Relaxed structures: La2Ni3AlGe4

The amount of Ga in La2Ni3AlGe4 was varied, by putting it in place of one Ge atom (site 1 of 3) in cells of 20 and 10 atoms. In each cell the atoms and the lattice relaxed.

La2Ni3AlGe4 (P-4m2), relaxed in PBEsol:
{"group": "P-4m2", "cell": {"a": 4.129, "c": 10.123}, "sites": [["Al", "1b", 0.5, 0.5, 0], ["Ge", "1c", 0.5, 0.5, 0.5], ["Ge", "1d", 0, 0, 0.5], ["Ge", "2g", 0, 0.5, 0.1451], ["La", "2g", 0, 0.5, 0.7397], ["Ni", "1a", 0, 0, 0], ["Ni", "2g", 0, 0.5, 0.3807]]}

La2Ni3AlGe4 (P-4m2), relaxed in r2SCAN+rVV10:
{"group": "P-4m2", "cell": {"a": 4.15, "c": 10.159}, "sites": [["Al", "1b", 0.5, 0.5, 0], ["Ge", "1c", 0.5, 0.5, 0.5], ["Ge", "1d", 0, 0, 0.5], ["Ge", "2g", 0, 0.5, 0.1441], ["La", "2g", 0, 0.5, 0.7393], ["Ni", "1a", 0, 0, 0], ["Ni", "2g", 0, 0.5, 0.3817]]}

La2Ni3AlGe4 (P-4m2), relaxed in HISS:
{"group": "P-4m2", "cell": {"a": 4.156, "c": 10.08}, "sites": [["Al", "1b", 0.5, 0.5, 0], ["Ge", "1c", 0.5, 0.5, 0.5], ["Ge", "1d", 0, 0, 0.5], ["Ge", "2g", 0, 0.5, 0.1445], ["La", "2g", 0, 0.5, 0.74], ["Ni", "1a", 0, 0, 0], ["Ni", "2g", 0, 0.5, 0.3857]]}

La2Ni3AlGe4 (P-4m2), relaxed in HSE06:
{"group": "P-4m2", "cell": {"a": 4.168, "c": 10.124}, "sites": [["Al", "1b", 0.5, 0.5, 0], ["Ge", "1c", 0.5, 0.5, 0.5], ["Ge", "1d", 0, 0, 0.5], ["Ge", "2g", 0, 0.5, 0.145], ["La", "2g", 0, 0.5, 0.7399], ["Ni", "1a", 0, 0, 0], ["Ni", "2g", 0, 0.5, 0.3846]]}

Ga substituting for Ge (site 1 of 3) in La2Ni3AlGe4 (P-4m2), 12.5% Ga, relaxed in r2SCAN:
{"group": "I-42m", "cell": {"a": 5.883, "c": 20.425}, "sites": [["Al", "4e", 0, 0, 0.2501], ["Ga", "2a", 0, 0, 0], ["Ge", "2b", 0, 0, 0.5], ["Ge", "4c", 0, 0.5, 0], ["Ge", "8i", 0.2492, 0.2492, 0.8217], ["La", "8i", 0.2489, 0.2489, 0.6199], ["Ni", "4d", 0, 0.5, 0.25], ["Ni", "8i", 0.2481, 0.2481, 0.44]]}

Ga substituting for Ge (site 1 of 3) in La2Ni3AlGe4 (P-4m2), 12.5% Ga, relaxed in PBEsol:
{"group": "I-42m", "cell": {"a": 5.837, "c": 20.259}, "sites": [["Al", "4e", 0, 0, 0.2502], ["Ga", "2a", 0, 0, 0], ["Ge", "2b", 0, 0, 0.5], ["Ge", "4c", 0, 0.5, 0], ["Ge", "8i", 0.2491, 0.2491, 0.1777], ["La", "8i", 0.2488, 0.2488, 0.3799], ["Ni", "4d", 0, 0.5, 0.25], ["Ni", "8i", 0.248, 0.248, 0.5603]]}

Ga substituting for Ge (site 1 of 3) in La2Ni3AlGe4 (P-4m2), 12.5% Ga, relaxed in r2SCAN+rVV10:
{"group": "I-42m", "cell": {"a": 5.863, "c": 20.356}, "sites": [["Al", "4e", 0, 0, 0.2501], ["Ga", "2a", 0, 0, 0], ["Ge", "2b", 0, 0, 0.5], ["Ge", "4c", 0, 0.5, 0], ["Ge", "8i", 0.2492, 0.2492, 0.8218], ["La", "8i", 0.249, 0.249, 0.6199], ["Ni", "4d", 0, 0.5, 0.25], ["Ni", "8i", 0.2481, 0.2481, 0.4399]]}

Ga substituting for Ge (site 1 of 3) in La2Ni3AlGe4 (P-4m2), 12.5% Ga, relaxed in HISS:
{"group": "I-42m", "cell": {"a": 5.863, "c": 20.288}, "sites": [["Al", "4e", 0, 0, 0.2502], ["Ga", "2a", 0, 0, 0], ["Ge", "2b", 0, 0, 0.5], ["Ge", "4c", 0, 0.5, 0], ["Ge", "8i", 0.2485, 0.2485, 0.822], ["La", "8i", 0.2479, 0.2479, 0.6201], ["Ni", "4d", 0, 0.5, 0.25], ["Ni", "8i", 0.2481, 0.2481, 0.441]]}

Ga substituting for Ge (site 1 of 3) in La2Ni3AlGe4 (P-4m2), 12.5% Ga, relaxed in HSE06:
{"group": "I-42m", "cell": {"a": 5.883, "c": 20.345}, "sites": [["Al", "4e", 0, 0, 0.2502], ["Ga", "2a", 0, 0, 0], ["Ge", "2b", 0, 0, 0.5], ["Ge", "4c", 0, 0.5, 0], ["Ge", "8i", 0.2487, 0.2487, 0.8222], ["La", "8i", 0.2481, 0.2481, 0.6201], ["Ni", "4d", 0, 0.5, 0.25], ["Ni", "8i", 0.248, 0.248, 0.4408]]}

Ga substituting for Ge (site 1 of 3) in La2Ni3AlGe4 (P-4m2), 25% Ga, relaxed in r2SCAN:
10
Lattice="0 -4.1482 0 4.1482 0 0 0 0 10.2867" pbc="T T T"
Al 2.074 -2.074 0
Ni 0 0 0
Ge 2.074 0 1.485
La 0 -2.074 2.68
Ni 2.074 0 3.886
Ga 2.074 -2.074 5.143
Ge 0 0 5.143
Ni 0 -2.074 6.401
La 2.074 0 7.606
Ge 0 -2.074 8.802

Ga substituting for Ge (site 1 of 3) in La2Ni3AlGe4 (P-4m2), 25% Ga, relaxed in PBEsol:
10
Lattice="0 -4.1152 0 4.1152 0 0 0 0 10.2036" pbc="T T T"
Al 2.058 -2.058 0
Ni 0 0 0
Ge 2.058 0 1.484
La 0 -2.058 2.654
Ni 2.058 0 3.849
Ga 2.058 -2.058 5.102
Ge 0 0 5.102
Ni 0 -2.058 6.354
La 2.058 0 7.55
Ge 0 -2.058 8.719

Ga substituting for Ge (site 1 of 3) in La2Ni3AlGe4 (P-4m2), 25% Ga, relaxed in r2SCAN+rVV10:
10
Lattice="0 -4.1341 0 4.1341 0 0 0 0 10.2479" pbc="T T T"
Al 2.067 -2.067 0
Ni 0 0 0
Ge 2.067 0 1.48
La 0 -2.067 2.67
Ni 2.067 0 3.87
Ga 2.067 -2.067 5.124
Ge 0 0 5.124
Ni 0 -2.067 6.378
La 2.067 0 7.578
Ge 0 -2.067 8.768

Ga substituting for Ge (site 1 of 3) in La2Ni3AlGe4 (P-4m2), 25% Ga, relaxed in HISS:
10
Lattice="0 -4.1417 0 4.1417 0 0 0 0 10.191" pbc="T T T"
Al 2.071 -2.071 0
Ni 0 0 0
Ge 2.071 0 1.48
La 0 -2.071 2.648
Ni 2.071 0 3.874
Ga 2.071 -2.071 5.096
Ge 0 0 5.096
Ni 0 -2.071 6.317
La 2.071 0 7.543
Ge 0 -2.071 8.711

Ga substituting for Ge (site 1 of 3) in La2Ni3AlGe4 (P-4m2), 25% Ga, relaxed in HSE06:
10
Lattice="0 -4.1538 0 4.1538 0 0 0 0 10.2288" pbc="T T T"
Al 2.077 -2.077 0
Ni 0 0 0
Ge 2.077 0 1.489
La 0 -2.077 2.658
Ni 2.077 0 3.882
Ga 2.077 -2.077 5.114
Ge 0 0 5.114
Ni 0 -2.077 6.347
La 2.077 0 7.571
Ge 0 -2.077 8.74
